Relaxed structures: In5GaSb6

A uniaxial stress strained In5GaSb6 along [010]. Positive strain is tensile. Indices refer to the conventional cell of the ordered crystal (Pm). On the cubic axes of the simpler crystal in which Ga and In aren't told apart, [010] is of the type <110>. The atoms and the rest of the lattice relaxed, so that the only stress is the imposed one.

In5GaSb6 (Pm), -1.2% uniaxial strain along [010], relaxed in PBEsol (VASP):
{"group": "Pm", "cell": {"a": 7.934, "b": 4.529, "c": 11.198, "beta": 90.08}, "sites": [["Ga", "1b", 0.8339, 0.5, 0.3336], ["In", "1a", 0.3346, 0, 0.334], ["In", "1a", 0.6699, 0, 0.6597], ["In", "1a", 0.9985, 0, 0.0058], ["In", "1b", 0.1645, 0.5, 0.6661], ["In", "1b", 0.5043, 0.5, 0.9984], ["Sb", "1a", 0.3338, 0, 0.0831], ["Sb", "1a", 0.6784, 0, 0.4081], ["Sb", "1a", 0.9968, 0, 0.7547], ["Sb", "1b", 0.153, 0.5, 0.4141], ["Sb", "1b", 0.5004, 0.5, 0.7465], ["Sb", "1b", 0.8319, 0.5, 0.0958]]}

In5GaSb6 (Pm), +1.2% uniaxial strain along [010], relaxed in PBEsol (VASP):
{"group": "Pm", "cell": {"a": 7.845, "b": 4.639, "c": 11.152, "beta": 90.51}, "sites": [["Ga", "1b", 0.8322, 0.5, 0.666], ["In", "1a", 0.3328, 0, 0.6653], ["In", "1a", 0.6683, 0, 0.3396], ["In", "1a", 0.9964, 0, 0.9934], ["In", "1b", 0.1624, 0.5, 0.3332], ["In", "1b", 0.5021, 0.5, 0.0011], ["Sb", "1a", 0.3359, 0, 0.9174], ["Sb", "1a", 0.68, 0, 0.5923], ["Sb", "1a", 0.9992, 0, 0.2457], ["Sb", "1b", 0.1545, 0.5, 0.5866], ["Sb", "1b", 0.5027, 0.5, 0.2543], ["Sb", "1b", 0.8337, 0.5, 0.9048]]}

In5GaSb6 (Pm), +2.4% uniaxial strain along [010], relaxed in PBEsol (VASP):
{"group": "Pm", "cell": {"a": 7.81, "b": 4.694, "c": 11.125, "beta": 90.91}, "sites": [["Ga", "1b", 0.8319, 0.5, 0.6658], ["In", "1a", 0.3322, 0, 0.6649], ["In", "1a", 0.6675, 0, 0.3393], ["In", "1a", 0.9956, 0, 0.9931], ["In", "1b", 0.1618, 0.5, 0.3328], ["In", "1b", 0.5014, 0.5, 0.0007], ["Sb", "1a", 0.3364, 0, 0.9178], ["Sb", "1a", 0.6807, 0, 0.5928], ["Sb", "1a", 0.9996, 0, 0.2462], ["Sb", "1b", 0.1551, 0.5, 0.5869], ["Sb", "1b", 0.5033, 0.5, 0.2546], ["Sb", "1b", 0.8344, 0.5, 0.9052]]}

In5GaSb6 (Pm), +2.4% uniaxial strain along [010], other dimensions held, relaxed in PBEsol (VASP):
{"group": "Pm", "cell": {"a": 7.882, "b": 4.694, "c": 11.178, "beta": 90.12}, "sites": [["Ga", "1b", 0.8319, 0.5, 0.666], ["In", "1a", 0.332, 0, 0.6651], ["In", "1a", 0.6675, 0, 0.3392], ["In", "1a", 0.9957, 0, 0.9931], ["In", "1b", 0.1619, 0.5, 0.3327], ["In", "1b", 0.5011, 0.5, 0.0007], ["Sb", "1a", 0.3364, 0, 0.9178], ["Sb", "1a", 0.6805, 0, 0.5926], ["Sb", "1a", 0, 0, 0.2462], ["Sb", "1b", 0.1552, 0.5, 0.5868], ["Sb", "1b", 0.5034, 0.5, 0.2545], ["Sb", "1b", 0.8344, 0.5, 0.9053]]}
